Crystal record: Sn3Pt2Se10 (P-3m1)

This crystal was modelled from Sn3Pt2S10 (P-3m1; itself made from SnS2 by substitution) by replacing S by Se.

Method
r2SCAN+D3(BJ): meta-GGA DFT (VASP), gave the structure
rev-vdW-DF2: plane-wave DFT (VASP), relaxed for itself

Computing times, on virtual CPUs of a shared Intel Xeon server
Method | k-points | One run
r2SCAN+D3(BJ) (VASP) | 9×9×1 | 5.8 min on 2 CPUs
rev-vdW-DF2 (VASP) | 9×9×1 | 2.2 min on 8 CPUs
HSE06+D3(BJ) (VASP) | 8×8×1 | 37 min on 16 CPUs
One run is the wall time to compute the 15-atom cell from scratch, at fixed geometry with those k-points, plus any analysis of its bands, orbitals and charges, which differs between methods. HSE06+D3(BJ) (VASP) takes its exact exchange from every second k-point along each axis.

The density of states is a broadened average over interpolated bands, and can be 20% or more from the value at the Fermi level itself.

Structure
The crystal is trigonal (P-3m1). Its primitive cell in POSCAR format:
Sn3Pt2Se10
1.0
3.7849 0 0
-1.8925 3.2778 0
0 0 29.0432
Se Sn Pt
10 3 2
Direct
0.3333 0.6667 0.7707
0.6667 0.3333 0.8694
0.3333 0.6667 0.9566
0.6667 0.3333 0.0434
0.3333 0.6667 0.1306
0.6667 0.3333 0.2293
0.3333 0.6667 0.3388
0.6667 0.3333 0.4453
0.3333 0.6667 0.5547
0.6667 0.3333 0.6612
0 0 0.7158
0 0 0.2842
0 0 0.5
0 0 0.9133
0 0 0.0867

Properties
Property | r2SCAN+D3(BJ) | rev-vdW-DF2
Formation energy (eV/atom) | −0.437 | −0.354
Volume per atom (Å³) | 24.02 | 23.82
Density of states within 0.4 eV of E_F (states/eV per atom) | 0.10 | 0.19

It has no band gap in r2SCAN+D3(BJ), and the states at the Fermi level are mainly Se p and Sn s.